Computed properties of Ga4Al2SbAs5 (P3m1)

This crystal was built from Ga4Al2PAs5 (P3m1; itself made from GaAs by substitution) by replacing P by Sb.

Structure relaxed by PBEsol in the program VASP. Also run on that structure: the hybrid PBE0 (VASP). Relaxed separately: the machine-learned potential MACE-MPA-0.

Computing times, on virtual CPUs of a shared server
Method | k-points | One run
PBEsol (VASP) | 7×7×1 | not given
SCAN (GPAW) | 7×7×1 | 4.3 min on 4 CPUs
PBE0 (VASP) | 4×4×1 | not given
MACE-MPA-0 | n/a | under 1 s on 1 CPU
One run is the wall time to compute the 12-atom cell from scratch, at fixed geometry with those k-points, plus any analysis of its bands, orbitals and charges, which differs between methods.

data_Ga4Al2SbAs5
_symmetry_space_group_name_H-M 'P3m1'
_symmetry_Int_Tables_number 156
_cell_length_a 4.052
_cell_length_b 4.052
_cell_length_c 20.048
_cell_angle_alpha 90
_cell_angle_beta 90
_cell_angle_gamma 120
loop_
_atom_site_label
_atom_site_fract_x
_atom_site_fract_y
_atom_site_fract_z
Al1 0.3333 0.6667 0.8387
Al2 0.6667 0.3333 0.3288
Sb1 0.6667 0.3333 0.543
Ga1 0.6667 0.3333 0.6751
Ga2 0.3333 0.6667 0.4908
Ga3 0.6667 0.3333 0.0016
Ga4 0.3333 0.6667 0.1647
As1 0.6667 0.3333 0.8785
As2 0.3333 0.6667 0.715
As3 0.3333 0.6667 0.3687
As4 0.6667 0.3333 0.2054
As5 0.3333 0.6667 0.0418

Al has 4 As at 2.47 to 2.48 Å.

Method | Band gap (eV) | Formation energy (eV/atom) | Volume per atom (Å³) | Bulk modulus (GPa)
PBEsol | 0.00 | −0.289 | 23.75 | n/a
PBE0 | 1.23 | n/a | n/a | n/a
MACE-MPA-0 | n/a | −0.347 | 24.53 | 65

It has no band gap in PBEsol.

At 0 K, MACE-MPA-0 finds no imaginary vibration in a supercell of 48 atoms.